Relaxed structures: Ga5AlN6

The amount of C in Ga5AlN6 was varied, by putting it in place of one N atom (site 3 of 3) in cells of 36 and 12 atoms. In each cell the atoms and the lattice relaxed.

Ga5AlN6 (P31m), relaxed in AM05 (Quantum ESPRESSO):
{"group": "P31m", "cell": {"a": 5.496, "c": 5.162}, "sites": [["Al", "1a", 0, 0, 0.4984], ["Ga", "2b", "1/3", "2/3", 0.4987], ["Ga", "3c", 0, 0.3314, 0.9993], ["N", "1a", 0, 0, 0.8665], ["N", "2b", "1/3", "2/3", 0.8774], ["N", "3c", 0, 0.326, 0.3784]]}

C substituting for N (site 3 of 3) in Ga5AlN6 (P31m), 5.56% C, spin-polarized, relaxed in r2SCAN (VASP):
{"group": "R3m", "cell": {"a": 9.527, "c": 15.582}, "sites": [["Al", "3a", 0, 0, 0.1676], ["Al", "3a", 0, 0, 0.5006], ["Al", "3a", 0, 0, 0.8367], ["C", "3a", 0, 0, 0.7119], ["Ga", "9b", 0.1102, 0.2205, 0.0006], ["Ga", "9b", 0.1104, 0.2209, 0.6651], ["Ga", "9b", 0.1105, 0.221, 0.3334], ["Ga", "18c", 0.0004, 0.3343, 0.5001], ["N", "3a", 0, 0, 0.0458], ["N", "3a", 0, 0, 0.3783], ["N", "9b", 0.1083, 0.2167, 0.2072], ["N", "9b", 0.1089, 0.2179, 0.8757], ["N", "9b", 0.1092, 0.2183, 0.5388], ["N", "18c", 0.0003, 0.3341, 0.7076]]}

C substituting for N (site 3 of 3) in Ga5AlN6 (P31m), 5.56% C, spin-polarized, relaxed in PBEsol (VASP):
{"group": "R3m", "cell": {"a": 9.512, "c": 15.561}, "sites": [["Al", "3a", 0, 0, 0.1678], ["Al", "3a", 0, 0, 0.5008], ["Al", "3a", 0, 0, 0.8362], ["C", "3a", 0, 0, 0.7111], ["Ga", "9b", 0.1103, 0.2207, 0.0006], ["Ga", "9b", 0.1105, 0.2209, 0.665], ["Ga", "9b", 0.1106, 0.2212, 0.3336], ["Ga", "18c", 0.0004, 0.3345, 0.5001], ["N", "3a", 0, 0, 0.0454], ["N", "3a", 0, 0, 0.3779], ["N", "9b", 0.1088, 0.2176, 0.2075], ["N", "9b", 0.1093, 0.2186, 0.8759], ["N", "9b", 0.1097, 0.2194, 0.5389], ["N", "18c", 0.0004, 0.3342, 0.7077]]}

C substituting for N (site 3 of 3) in Ga5AlN6 (P31m), 16.7% C, relaxed in r2SCAN (VASP):
{"group": "P31m", "cell": {"a": 5.522, "c": 5.228}, "sites": [["Al", "1a", 0, 0, 0.4883], ["C", "1a", 0, 0, 0.8659], ["Ga", "2b", "1/3", "2/3", 0.5007], ["Ga", "3c", 0, 0.331, 0.0013], ["N", "2b", "1/3", "2/3", 0.8778], ["N", "3c", 0, 0.3296, 0.3783]]}

C substituting for N (site 3 of 3) in Ga5AlN6 (P31m), 16.7% C, relaxed in PBEsol (VASP):
{"group": "P31m", "cell": {"a": 5.512, "c": 5.219}, "sites": [["Al", "1a", 0, 0, 0.4881], ["C", "1a", 0, 0, 0.8672], ["Ga", "2b", "1/3", "2/3", 0.5011], ["Ga", "3c", 0, 0.3314, 0.0013], ["N", "2b", "1/3", "2/3", 0.8776], ["N", "3c", 0, 0.331, 0.3778]]}

C substituting for N (site 3 of 3) in Ga5AlN6 (P31m), 16.7% C, relaxed in AM05 (Quantum ESPRESSO):
{"group": "P31m", "cell": {"a": 5.519, "c": 5.225}, "sites": [["Al", "1a", 0, 0, 0.4884], ["C", "1a", 0, 0, 0.8672], ["Ga", "2b", "1/3", "2/3", 0.5011], ["Ga", "3c", 0, 0.3312, 0.0012], ["N", "2b", "1/3", "2/3", 0.8776], ["N", "3c", 0, 0.331, 0.3778]]}
